Relaxed structures: ScGe2NbO8

One point defect at a time was put into ScGe2NbO8: O vacancy (site 1 of 2); Ge vacancy (site 1 of 2); Nb-on-Ge antisite (site 2 of 2). The perfect cell has 24 atoms. Its lattice was held, and the atoms relaxed.

A neutral O vacancy (site 1 of 2) in ScGe2NbO8 (I-4), 24-atom cell, relaxed in PBEsol:
23
Lattice="-2.3956 -2.3956 5.2054 2.3956 2.3956 5.2054 -4.7913 4.7913 0" pbc="T T T"
Ge -0.003 0.001 0.053
O -1.314 1.604 1.741
O -3.554 3.248 1.662
Sc -2.328 0.075 2.648
Sc -2.39 4.791 2.608
O -3.949 1.104 3.52
O 0.803 1.065 3.461
O -5.626 3.659 3.469
O -0.873 3.654 3.617
O -3.269 3.663 4.323
O -1.511 0.986 4.507
Nb -4.7 4.758 5.106
Ge -2.389 2.372 5.174
Nb -0.016 4.74 5.222
O -3.713 1.521 6.023
O 0.995 1.521 6.016
O -5.862 3.341 6.004
O -1.144 3.214 6.124
O -3.728 3.995 6.88
Ge -2.214 0.173 7.664
Ge -2.399 4.758 7.791
O -0.888 1.302 9.609
O -3.916 3.505 9.595

A neutral Ge vacancy (site 1 of 2) in ScGe2NbO8 (I-4), 24-atom cell, spin-polarized, relaxed in PBEsol:
23
Lattice="-2.3956 -2.3956 5.2054 2.3956 2.3956 5.2054 -4.7913 4.7913 0" pbc="T T T"
Ge 0 0 0.002
O -1.217 1.646 1.682
O -3.574 3.145 1.682
Sc -2.352 0.036 2.603
Sc -2.439 4.755 2.603
O -3.935 1.049 3.477
O 0.757 1.163 3.519
O -5.548 3.628 3.519
O -0.856 3.742 3.477
O -1.391 1.029 4.388
O -3.4 3.762 4.388
Nb 0 0 5.241
O -3.784 1.403 6.033
O -1.008 3.388 6.033
O 1.113 1.534 6.073
O -5.904 3.257 6.073
O -1.048 0.864 6.924
O -3.743 3.927 6.924
Ge -2.364 0.113 7.812
Ge -2.427 4.679 7.812
O -0.867 1.28 9.54
O -3.924 3.511 9.54
Nb -2.396 2.396 10.374

A neutral Nb-on-Ge antisite (site 2 of 2) in ScGe2NbO8 (I-4), 24-atom cell, spin-polarized, relaxed in PBEsol:
24
Lattice="-2.3956 -2.3956 5.2054 2.3956 2.3956 5.2054 -4.7913 4.7913 0" pbc="T T T"
O -1.363 1.532 1.646
O -3.482 3.224 1.697
Sc -2.396 0 2.608
Ge -4.791 2.396 2.613
O 0.864 1.017 3.532
O -3.961 1.104 3.544
O -5.622 3.687 3.544
O -0.864 3.774 3.532
O -1.432 1.195 4.267
O -3.274 3.636 4.355
Ge -2.402 -2.368 5.199
Ge -2.389 2.368 5.199
Nb -4.727 4.775 5.209
Nb -0.064 4.808 5.209
O -3.57 1.431 6.136
O 1.141 1.512 6.058
O -1.141 3.279 6.058
O -6.013 3.36 6.136
O -1.032 0.863 6.851
O -3.705 3.962 6.902
Nb -2.396 0 7.8
Sc -4.791 2.396 7.798
O -0.963 1.2 9.473
O -3.912 3.551 9.561
